Relaxed structures: TiPdGe

In TiPdGe, every Ti atom was replaced by Sc, Zr or Nb. Each began in the structure of TiPdGe, and the atoms and the lattice relaxed within its symmetry.

TiPdGe (P-62m), relaxed in PBEsol (our DFT code):
{"group": "P-62m", "cell": {"a": 6.553, "c": 3.687}, "sites": [["Ge", "1a", 0, 0, 0], ["Ge", "2d", "1/3", "2/3", 0.5], ["Pd", "3g", 0, 0.7414, 0.5], ["Ti", "3f", 0, 0.4126, 0]]}

TiPdGe (P-62m), relaxed in AM05 (VASP):
{"group": "P-62m", "cell": {"a": 6.551, "c": 3.688}, "sites": [["Ge", "1a", 0, 0, 0], ["Ge", "2d", "1/3", "2/3", 0.5], ["Pd", "3g", 0, 0.7419, 0.5], ["Ti", "3f", 0, 0.4128, 0]]}

TiPdGe (P-62m), relaxed in MS-PBEl (VASP):
{"group": "P-62m", "cell": {"a": 6.558, "c": 3.742}, "sites": [["Ge", "1a", 0, 0, 0], ["Ge", "2d", "1/3", "2/3", 0.5], ["Pd", "3g", 0, 0.742, 0.5], ["Ti", "3f", 0, 0.4133, 0]]}

TiPdGe (P-62m), relaxed in HSE03 (our DFT code):
{"group": "P-62m", "cell": {"a": 6.606, "c": 3.683}, "sites": [["Ge", "1a", 0, 0, 0], ["Ge", "2d", "1/3", "2/3", 0.5], ["Pd", "3g", 0, 0.7392, 0.5], ["Ti", "3f", 0, 0.4111, 0]]}

TiPdGe (P-62m), relaxed in optB88-vdW (SIESTA):
{"group": "P-62m", "cell": {"a": 6.712, "c": 3.68}, "sites": [["Ge", "1a", 0, 0, 0], ["Ge", "2d", "1/3", "2/3", 0.5], ["Pd", "3g", 0, 0.7372, 0.5], ["Ti", "3f", 0, 0.4099, 0]]}

ScPdGe (P-62m), relaxed in PBEsol (our DFT code):
{"group": "P-62m", "cell": {"a": 6.653, "c": 3.92}, "sites": [["Ge", "1a", 0, 0, 0], ["Ge", "2d", "1/3", "2/3", 0.5], ["Pd", "3g", 0, 0.7518, 0.5], ["Sc", "3f", 0, 0.4236, 0]]}

ScPdGe (P-62m), relaxed in AM05 (VASP):
{"group": "P-62m", "cell": {"a": 6.65, "c": 3.929}, "sites": [["Ge", "1a", 0, 0, 0], ["Ge", "2d", "1/3", "2/3", 0.5], ["Pd", "3g", 0, 0.7524, 0.5], ["Sc", "3f", 0, 0.424, 0]]}

ScPdGe (P-62m), relaxed in r2SCAN (our DFT code):
{"group": "P-62m", "cell": {"a": 6.712, "c": 3.944}, "sites": [["Ge", "1a", 0, 0, 0], ["Ge", "2d", "1/3", "2/3", 0.5], ["Pd", "3g", 0, 0.7515, 0.5], ["Sc", "3f", 0, 0.4233, 0]]}

ScPdGe (P-62m), relaxed in MS-PBEl (VASP):
{"group": "P-62m", "cell": {"a": 6.701, "c": 3.958}, "sites": [["Ge", "1a", 0, 0, 0], ["Ge", "2d", "1/3", "2/3", 0.5], ["Pd", "3g", 0, 0.7524, 0.5], ["Sc", "3f", 0, 0.424, 0]]}

ScPdGe (P-62m), relaxed in HSE03 (our DFT code):
{"group": "P-62m", "cell": {"a": 6.728, "c": 3.933}, "sites": [["Ge", "1a", 0, 0, 0], ["Ge", "2d", "1/3", "2/3", 0.5], ["Pd", "3g", 0, 0.7515, 0.5], ["Sc", "3f", 0, 0.4242, 0]]}

ScPdGe (P-62m), relaxed in HSE06 (our DFT code):
{"group": "P-62m", "cell": {"a": 6.725, "c": 3.927}, "sites": [["Ge", "1a", 0, 0, 0], ["Ge", "2d", "1/3", "2/3", 0.5], ["Pd", "3g", 0, 0.7516, 0.5], ["Sc", "3f", 0, 0.4243, 0]]}

ZrPdGe (P-62m), relaxed in AM05 (VASP):
{"group": "P-62m", "cell": {"a": 6.73, "c": 3.852}, "sites": [["Ge", "1a", 0, 0, 0], ["Ge", "2d", "1/3", "2/3", 0.5], ["Pd", "3g", 0, 0.7452, 0.5], ["Zr", "3f", 0, 0.4128, 0]]}

ZrPdGe (P-62m), relaxed in r2SCAN (our DFT code):
{"group": "P-62m", "cell": {"a": 6.798, "c": 3.869}, "sites": [["Ge", "1a", 0, 0, 0], ["Ge", "2d", "1/3", "2/3", 0.5], ["Pd", "3g", 0, 0.7425, 0.5], ["Zr", "3f", 0, 0.411, 0]]}

ZrPdGe (P-62m), relaxed in MS-PBEl (VASP):
{"group": "P-62m", "cell": {"a": 6.772, "c": 3.862}, "sites": [["Ge", "1a", 0, 0, 0], ["Ge", "2d", "1/3", "2/3", 0.5], ["Pd", "3g", 0, 0.7437, 0.5], ["Zr", "3f", 0, 0.4125, 0]]}

ZrPdGe (P-62m), relaxed in HSE03 (our DFT code):
{"group": "P-62m", "cell": {"a": 6.81, "c": 3.842}, "sites": [["Ge", "1a", 0, 0, 0], ["Ge", "2d", "1/3", "2/3", 0.5], ["Pd", "3g", 0, 0.7412, 0.5], ["Zr", "3f", 0, 0.4109, 0]]}

ZrPdGe (P-62m), relaxed in HSE06 (our DFT code):
{"group": "P-62m", "cell": {"a": 6.808, "c": 3.837}, "sites": [["Ge", "1a", 0, 0, 0], ["Ge", "2d", "1/3", "2/3", 0.5], ["Pd", "3g", 0, 0.7409, 0.5], ["Zr", "3f", 0, 0.4107, 0]]}

NbPdGe (P-62m), relaxed in AM05 (VASP):
{"group": "P-62m", "cell": {"a": 6.523, "c": 3.814}, "sites": [["Ge", "1a", 0, 0, 0], ["Ge", "2d", "1/3", "2/3", 0.5], ["Nb", "3f", 0, 0.4146, 0], ["Pd", "3g", 0, 0.7459, 0.5]]}

NbPdGe (P-62m), relaxed in MS-PBEl (VASP):
{"group": "P-62m", "cell": {"a": 6.543, "c": 3.812}, "sites": [["Ge", "1a", 0, 0, 0], ["Ge", "2d", "1/3", "2/3", 0.5], ["Nb", "3f", 0, 0.4139, 0], ["Pd", "3g", 0, 0.7445, 0.5]]}

NbPdGe (P-62m), relaxed in HSE03 (our DFT code):
{"group": "P-62m", "cell": {"a": 6.559, "c": 3.807}, "sites": [["Ge", "1a", 0, 0, 0], ["Ge", "2d", "1/3", "2/3", 0.5], ["Nb", "3f", 0, 0.4144, 0], ["Pd", "3g", 0, 0.7445, 0.5]]}

NbPdGe (P-62m), relaxed in HSE06 (our DFT code):
{"group": "P-62m", "cell": {"a": 6.556, "c": 3.799}, "sites": [["Ge", "1a", 0, 0, 0], ["Ge", "2d", "1/3", "2/3", 0.5], ["Nb", "3f", 0, 0.4146, 0], ["Pd", "3g", 0, 0.7446, 0.5]]}

NbPdGe (P-62m), relaxed in optB88-vdW (SIESTA):
{"group": "P-62m", "cell": {"a": 6.636, "c": 3.854}, "sites": [["Ge", "1a", 0, 0, 0], ["Ge", "2d", "1/3", "2/3", 0.5], ["Nb", "3f", 0, 0.4135, 0], ["Pd", "3g", 0, 0.7439, 0.5]]}

ScPdGe (P-62m), held on the lattice of TiPdGe, relaxed in PBEsol (our DFT code):
{"group": "P-62m", "cell": {"a": 6.553, "c": 3.687}, "sites": [["Ge", "1a", 0, 0, 0], ["Ge", "2d", "1/3", "2/3", 0.5], ["Pd", "3g", 0, 0.7488, 0.5], ["Sc", "3f", 0, 0.4191, 0]]}

ScPdGe (P-62m), held on the lattice of TiPdGe, relaxed in AM05 (VASP):
{"group": "P-62m", "cell": {"a": 6.551, "c": 3.688}, "sites": [["Ge", "1a", 0, 0, 0], ["Ge", "2d", "1/3", "2/3", 0.5], ["Pd", "3g", 0, 0.7491, 0.5], ["Sc", "3f", 0, 0.4191, 0]]}

ScPdGe (P-62m), held on the lattice of TiPdGe, relaxed in r2SCAN (our DFT code):
{"group": "P-62m", "cell": {"a": 6.593, "c": 3.716}, "sites": [["Ge", "1a", 0, 0, 0], ["Ge", "2d", "1/3", "2/3", 0.5], ["Pd", "3g", 0, 0.7491, 0.5], ["Sc", "3f", 0, 0.4196, 0]]}

ScPdGe (P-62m), held on the lattice of TiPdGe, relaxed in MS-PBEl (VASP):
{"group": "P-62m", "cell": {"a": 6.559, "c": 3.742}, "sites": [["Ge", "1a", 0, 0, 0], ["Ge", "2d", "1/3", "2/3", 0.5], ["Pd", "3g", 0, 0.7503, 0.5], ["Sc", "3f", 0, 0.4199, 0]]}

ScPdGe (P-62m), held on the lattice of TiPdGe, relaxed in HSE03 (our DFT code):
{"group": "P-62m", "cell": {"a": 6.606, "c": 3.682}, "sites": [["Ge", "1a", 0, 0, 0], ["Ge", "2d", "1/3", "2/3", 0.5], ["Pd", "3g", 0, 0.7487, 0.5], ["Sc", "3f", 0, 0.4196, 0]]}

ScPdGe (P-62m), held on the lattice of TiPdGe, relaxed in HSE06 (our DFT code):
{"group": "P-62m", "cell": {"a": 6.6, "c": 3.679}, "sites": [["Ge", "1a", 0, 0, 0], ["Ge", "2d", "1/3", "2/3", 0.5], ["Pd", "3g", 0, 0.7489, 0.5], ["Sc", "3f", 0, 0.4199, 0]]}
